Relaxed structures: SnSi3

Biaxial strain was applied to SnSi3 in the (0001) plane. Positive strain is tensile. Indices refer to the conventional cell of the ordered crystal (R-3m). On the cubic axes of the simpler crystal in which Si and Sn aren't told apart, (0001) is of the type {111}. The atoms and the rest of the lattice relaxed, so that the only stress is the imposed one.

SnSi3 (R-3m), relaxed in HSE12s:
{"group": "R-3m", "cell": {"a": 4.038, "c": 39.77}, "sites": [["Si", "6c", 0, 0, 0.1577], ["Si", "6c", 0, 0, 0.3424], ["Si", "6c", 0, 0, 0.4013], ["Sn", "6c", 0, 0, 0.0923]]}

SnSi3 (R-3m), -3% biaxial strain in the (0001) plane, relaxed in r2SCAN:
{"group": "R-3m", "cell": {"a": 3.925, "c": 40.387}, "sites": [["Si", "6c", 0, 0, 0.1575], ["Si", "6c", 0, 0, 0.3426], ["Si", "6c", 0, 0, 0.4006], ["Sn", "6c", 0, 0, 0.0932]]}

SnSi3 (R-3m), -3% biaxial strain in the (0001) plane, relaxed in PBEsol:
{"group": "R-3m", "cell": {"a": 3.913, "c": 40.373}, "sites": [["Si", "6c", 0, 0, 0.1575], ["Si", "6c", 0, 0, 0.3426], ["Si", "6c", 0, 0, 0.4004], ["Sn", "6c", 0, 0, 0.0934]]}

SnSi3 (R-3m), -3% biaxial strain in the (0001) plane, relaxed in HSE12s:
{"group": "R-3m", "cell": {"a": 3.917, "c": 40.262}, "sites": [["Si", "6c", 0, 0, 0.1574], ["Si", "6c", 0, 0, 0.3426], ["Si", "6c", 0, 0, 0.4007], ["Sn", "6c", 0, 0, 0.0931]]}

SnSi3 (R-3m), -1.5% biaxial strain in the (0001) plane, relaxed in r2SCAN:
{"group": "R-3m", "cell": {"a": 3.986, "c": 40.09}, "sites": [["Si", "6c", 0, 0, 0.1576], ["Si", "6c", 0, 0, 0.3425], ["Si", "6c", 0, 0, 0.401], ["Sn", "6c", 0, 0, 0.0927]]}

SnSi3 (R-3m), -1.5% biaxial strain in the (0001) plane, relaxed in PBEsol:
{"group": "R-3m", "cell": {"a": 3.974, "c": 40.025}, "sites": [["Si", "6c", 0, 0, 0.1577], ["Si", "6c", 0, 0, 0.3424], ["Si", "6c", 0, 0, 0.4008], ["Sn", "6c", 0, 0, 0.0929]]}

SnSi3 (R-3m), -1.5% biaxial strain in the (0001) plane, relaxed in HSE12s:
{"group": "R-3m", "cell": {"a": 3.977, "c": 40.023}, "sites": [["Si", "6c", 0, 0, 0.1576], ["Si", "6c", 0, 0, 0.3425], ["Si", "6c", 0, 0, 0.401], ["Sn", "6c", 0, 0, 0.0927]]}

SnSi3 (R-3m), +1.5% biaxial strain in the (0001) plane, relaxed in r2SCAN:
{"group": "R-3m", "cell": {"a": 4.107, "c": 39.6}, "sites": [["Si", "6c", 0, 0, 0.1578], ["Si", "6c", 0, 0, 0.3423], ["Si", "6c", 0, 0, 0.4016], ["Sn", "6c", 0, 0, 0.092]]}

SnSi3 (R-3m), +1.5% biaxial strain in the (0001) plane, relaxed in PBEsol:
{"group": "R-3m", "cell": {"a": 4.095, "c": 39.459}, "sites": [["Si", "6c", 0, 0, 0.1579], ["Si", "6c", 0, 0, 0.3421], ["Si", "6c", 0, 0, 0.4016], ["Sn", "6c", 0, 0, 0.0921]]}

SnSi3 (R-3m), +1.5% biaxial strain in the (0001) plane, relaxed in HSE12s:
{"group": "R-3m", "cell": {"a": 4.098, "c": 39.535}, "sites": [["Si", "6c", 0, 0, 0.1578], ["Si", "6c", 0, 0, 0.3423], ["Si", "6c", 0, 0, 0.4016], ["Sn", "6c", 0, 0, 0.092]]}

SnSi3 (R-3m), +3% biaxial strain in the (0001) plane, relaxed in r2SCAN:
{"group": "R-3m", "cell": {"a": 4.168, "c": 39.379}, "sites": [["Si", "6c", 0, 0, 0.1579], ["Si", "6c", 0, 0, 0.3422], ["Si", "6c", 0, 0, 0.4019], ["Sn", "6c", 0, 0, 0.0916]]}

SnSi3 (R-3m), +3% biaxial strain in the (0001) plane, relaxed in PBEsol:
{"group": "R-3m", "cell": {"a": 4.155, "c": 39.206}, "sites": [["Si", "6c", 0, 0, 0.1581], ["Si", "6c", 0, 0, 0.342], ["Si", "6c", 0, 0, 0.4018], ["Sn", "6c", 0, 0, 0.0917]]}

SnSi3 (R-3m), +3% biaxial strain in the (0001) plane, relaxed in HSE12s:
{"group": "R-3m", "cell": {"a": 4.159, "c": 39.317}, "sites": [["Si", "6c", 0, 0, 0.1579], ["Si", "6c", 0, 0, 0.3422], ["Si", "6c", 0, 0, 0.4019], ["Sn", "6c", 0, 0, 0.0916]]}

SnSi3 (R-3m), +3% biaxial strain in the (0001) plane, other dimensions held, relaxed in r2SCAN:
{"group": "R-3m", "cell": {"a": 4.168, "c": 39.834}, "sites": [["Si", "6c", 0, 0, 0.1578], ["Si", "6c", 0, 0, 0.3423], ["Si", "6c", 0, 0, 0.4017], ["Sn", "6c", 0, 0, 0.0917]]}

SnSi3 (R-3m), +3% biaxial strain in the (0001) plane, other dimensions held, relaxed in PBEsol:
{"group": "R-3m", "cell": {"a": 4.155, "c": 39.721}, "sites": [["Si", "6c", 0, 0, 0.1579], ["Si", "6c", 0, 0, 0.3422], ["Si", "6c", 0, 0, 0.4017], ["Sn", "6c", 0, 0, 0.0918]]}

SnSi3 (R-3m), +3% biaxial strain in the (0001) plane, other dimensions held, relaxed in HSE12s:
{"group": "R-3m", "cell": {"a": 4.159, "c": 39.771}, "sites": [["Si", "6c", 0, 0, 0.1578], ["Si", "6c", 0, 0, 0.3423], ["Si", "6c", 0, 0, 0.4018], ["Sn", "6c", 0, 0, 0.0917]]}
